Relaxed structures: CuAl7

One point defect at a time was put into CuAl7: Al vacancy (next to 11 Al and 1 Cu); Cu vacancy; C interstitial. The perfect cell has 32 atoms. Its lattice was held, and the atoms relaxed.

CuAl7 (P1), relaxed in r2SCAN:
32
Lattice="5.6209 0 4.7812 5.6209 0 -4.7813 1.4052 9.1115 2.3906" pbc="T T T"
Al 5.62 2.144 -3.608
Al 7.029 4.541 -2.808
Al 2.81 0 -1.912
Al 5.62 0 -1.912
Al 8.431 0 -1.912
Al 4.215 2.266 -1.191
Al 7.026 2.266 -1.191
Al 7.026 6.969 -1.214
Al 2.813 4.57 -0.417
Al 5.624 4.57 -0.417
Al 8.434 4.57 -0.417
Cu 1.403 0 0.384
Cu 4.213 0 0.384
Cu 7.023 0 0.384
Cu 9.834 0 0.384
Al 2.81 2.144 1.174
Al 5.62 2.144 1.174
Al 8.43 2.144 1.174
Al 2.811 6.845 1.202
Al 5.621 6.845 1.202
Al 8.431 6.845 1.202
Al 11.242 6.845 1.202
Al 4.218 4.541 1.974
Al 7.029 4.541 1.974
Al 9.839 4.541 1.974
Al 5.62 0 2.87
Al 4.215 2.266 3.59
Al 7.025 2.266 3.59
Al 4.215 6.969 3.567
Al 7.026 6.969 3.567
Al 9.836 6.969 3.567
Al 5.623 4.57 4.364

CuAl7 (P1), relaxed in PBEsol:
32
Lattice="5.6458 0 4.7961 5.646 0 -4.7965 1.4114 9.1354 2.3981" pbc="T T T"
Al 5.646 2.126 -3.622
Al 7.058 4.549 -2.823
Al 2.823 0 -1.896
Al 5.646 0 -1.896
Al 8.469 0 -1.896
Al 4.235 2.274 -1.195
Al 7.058 2.274 -1.195
Al 7.057 7.011 -1.221
Al 2.824 4.586 -0.425
Al 5.647 4.586 -0.426
Al 8.47 4.586 -0.426
Cu 1.409 0 0.383
Cu 4.232 0 0.383
Cu 7.055 0 0.383
Cu 9.878 0 0.383
Al 2.823 2.126 1.174
Al 5.646 2.126 1.174
Al 8.469 2.126 1.174
Al 2.823 6.861 1.206
Al 5.646 6.861 1.206
Al 8.469 6.861 1.206
Al 11.292 6.861 1.205
Al 4.235 4.549 1.973
Al 7.058 4.549 1.973
Al 9.881 4.549 1.973
Al 5.646 0 2.901
Al 4.235 2.274 3.601
Al 7.058 2.274 3.601
Al 4.234 7.011 3.575
Al 7.057 7.011 3.575
Al 9.88 7.011 3.575
Al 5.647 4.586 4.371

A neutral Al vacancy (next to 11 Al and 1 Cu) in CuAl7 (P1), 32-atom cell, relaxed in r2SCAN:
31
Lattice="5.6209 0 4.7812 5.6209 0 -4.7813 1.4052 9.1115 2.3906" pbc="T T T"
Al 5.612 2.135 -3.585
Al 7.033 4.541 -2.816
Al 8.434 0.002 -1.922
Al 2.852 0.076 -1.825
Al 5.587 0.07 -1.84
Al 7.042 2.272 -1.231
Al 7.03 7.006 -1.188
Al 2.824 4.532 -0.435
Al 5.609 4.534 -0.434
Al 8.436 4.579 -0.424
Cu 7.019 0.002 0.367
Cu 9.841 0.021 0.41
Al 2.856 2.105 1.056
Al 5.572 2.108 1.055
Al 8.44 2.135 1.192
Al 11.235 6.844 1.231
Al 2.812 6.864 1.211
Al 5.623 6.854 1.216
Al 8.433 6.865 1.221
Al 4.214 4.532 1.957
Al 7.023 4.536 1.959
Al 9.834 4.5 1.993
Cu 5.624 9.048 2.843
Cu 2.814 9.109 2.77
Al 5.616 0.001 2.86
Al 7.006 2.272 3.55
Al 4.214 2.261 3.569
Al 7.028 6.946 3.582
Al 4.213 6.955 3.576
Al 9.835 7.025 3.596
Al 5.614 4.572 4.361

A neutral Al vacancy (next to 11 Al and 1 Cu) in CuAl7 (P1), 32-atom cell, relaxed in PBEsol:
31
Lattice="5.6458 0 4.7961 5.646 0 -4.7965 1.4114 9.1354 2.3981" pbc="T T T"
Al 5.636 2.117 -3.599
Al 7.066 4.556 -2.828
Al 8.471 0.004 -1.919
Al 2.874 0.093 -1.79
Al 5.605 0.083 -1.811
Al 7.079 2.284 -1.248
Al 7.06 7.054 -1.185
Al 2.842 4.536 -0.439
Al 5.629 4.537 -0.439
Al 8.472 4.594 -0.425
Cu 7.058 0.001 0.361
Cu 9.887 0.023 0.393
Al 2.873 2.084 1.027
Al 5.592 2.09 1.028
Al 8.479 2.114 1.193
Al 2.824 6.887 1.218
Al 5.648 6.871 1.221
Al 8.474 6.883 1.232
Al 11.283 6.859 1.246
Al 4.232 4.543 1.961
Al 7.054 4.549 1.96
Al 9.877 4.488 2.002
Cu 2.814 9.13 2.775
Al 5.641 0.004 2.876
Cu 5.652 9.062 2.861
Al 7.03 2.285 3.547
Al 4.233 2.268 3.573
Al 4.229 6.99 3.588
Al 7.063 6.978 3.596
Al 9.88 7.078 3.615
Al 5.638 4.587 4.375

A neutral Cu vacancy in CuAl7 (P1), 32-atom cell, relaxed in r2SCAN:
31
Lattice="5.6209 0 4.7812 5.6209 0 -4.7813 1.4052 9.1115 2.3906" pbc="T T T"
Al 5.621 2.101 -3.614
Al 7.024 4.525 -2.819
Al 2.771 0.002 -1.878
Al 8.464 -0.001 -1.898
Al 7.022 2.249 -1.214
Al 4.193 2.264 -1.181
Al 7.028 7.005 -1.216
Al 2.816 4.591 -0.431
Al 5.627 4.579 -0.429
Al 8.433 4.565 -0.428
Cu 7.027 0.002 0.361
Cu 9.778 0.002 0.418
Al 6.991 9.11 0.501
Al 2.807 2.104 1.167
Al 5.625 2.139 1.161
Al 8.425 2.148 1.167
Al 2.814 6.828 1.212
Al 5.6 6.847 1.212
Al 8.434 6.858 1.177
Al 11.265 6.853 1.221
Al 4.213 4.508 1.956
Al 7.027 4.545 1.963
Al 9.845 4.532 1.963
Cu 5.671 9.108 2.818
Al 5.66 0.001 2.9
Al 4.239 2.258 3.604
Al 7.026 2.29 3.595
Al 4.213 7.001 3.56
Al 7.033 6.973 3.554
Al 9.832 6.974 3.556
Al 5.611 4.601 4.349

A neutral Cu vacancy in CuAl7 (P1), 32-atom cell, relaxed in PBEsol:
31
Lattice="5.6458 0 4.7961 5.646 0 -4.7965 1.4114 9.1354 2.3981" pbc="T T T"
Al 5.652 2.063 -3.638
Al 7.053 4.527 -2.839
Al 8.498 0 -1.88
Al 2.781 0.003 -1.834
Al 4.218 2.275 -1.189
Al 7.054 2.261 -1.219
Al 7.064 7.066 -1.23
Al 2.83 4.608 -0.442
Al 5.653 4.6 -0.439
Al 8.47 4.585 -0.438
Cu 7.06 0 0.36
Cu 9.809 0.002 0.414
Al 7.026 9.134 0.526
Al 2.815 2.066 1.157
Al 5.652 2.116 1.163
Al 8.462 2.127 1.169
Al 2.826 6.838 1.216
Al 5.627 6.86 1.213
Al 8.472 6.872 1.18
Al 11.31 6.865 1.223
Al 4.231 4.511 1.951
Al 9.889 4.536 1.96
Al 7.057 4.555 1.962
Cu 5.71 9.13 2.823
Al 5.687 0.001 2.958
Al 4.253 2.269 3.613
Al 7.056 2.305 3.603
Al 7.065 7.017 3.566
Al 9.876 7.021 3.568
Al 4.226 7.063 3.561
Al 5.632 4.622 4.351

A neutral C interstitial in CuAl7 (P1), 32-atom cell, relaxed in r2SCAN:
33
Lattice="5.6209 0 4.7812 5.6209 0 -4.7813 1.4052 9.1115 2.3906" pbc="T T T"
Al 5.614 2.091 -3.596
Al 7.009 4.513 -2.792
Al 2.792 0.009 -1.901
Al 7.009 2.215 -1.183
Al 4.211 2.255 -1.178
Al 6.986 6.928 -1.234
Al 5.63 4.505 -0.402
Al 8.419 4.52 -0.447
Al 2.798 4.494 -0.336
Cu 9.804 0.002 0.397
Cu 7.013 0.055 0.407
Al 7.01 9.071 0.495
Al 9.823 9.062 0.504
Al 8.413 6.821 1.096
Al 2.797 2.095 1.211
Al 5.591 2.117 1.19
Al 8.414 2.173 1.192
Al 5.547 6.828 1.156
Al 11.282 6.813 1.156
Al 2.795 6.84 1.273
Al 4.206 4.516 1.99
Al 6.973 4.5 1.973
Al 9.857 4.499 1.974
C 8.412 5.744 2.825
Cu 2.808 9.073 2.79
Cu 5.621 9.105 2.768
Al 4.198 2.218 3.6
Al 7.008 2.258 3.611
Al 4.224 6.928 3.553
Al 6.978 7.011 3.563
Al 9.85 7.015 3.56
Al 5.582 4.509 4.386
Al 7.023 9.095 5.286

A neutral C interstitial in CuAl7 (P1), 32-atom cell, relaxed in PBEsol:
33
Lattice="5.6458 0 4.7961 5.646 0 -4.7965 1.4114 9.1354 2.3981" pbc="T T T"
Al 5.644 2.075 -3.608
Al 7.042 4.522 -2.8
Al 2.804 0.01 -1.891
Al 7.016 6.974 -1.253
Al 7.04 2.22 -1.183
Al 4.229 2.263 -1.181
Al 5.65 4.519 -0.41
Al 8.456 4.534 -0.447
Al 2.811 4.505 -0.334
Cu 9.844 0.012 0.4
Cu 7.047 0.055 0.409
Al 7.042 9.094 0.518
Al 9.866 9.082 0.53
Al 8.45 6.832 1.086
Al 2.809 2.075 1.217
Al 5.611 2.098 1.196
Al 8.451 2.165 1.199
Al 5.575 6.842 1.152
Al 11.328 6.825 1.152
Al 2.809 6.852 1.267
Al 4.223 4.525 1.996
Al 7.002 4.506 1.974
Al 9.901 4.505 1.976
C 8.447 5.761 2.833
Cu 2.827 9.096 2.793
Cu 5.643 9.133 2.766
Al 4.216 2.226 3.617
Al 7.042 2.266 3.624
Al 4.246 6.972 3.552
Al 7.015 7.057 3.566
Al 9.89 7.055 3.561
Al 5.612 4.525 4.395
Al 7.053 9.117 5.333
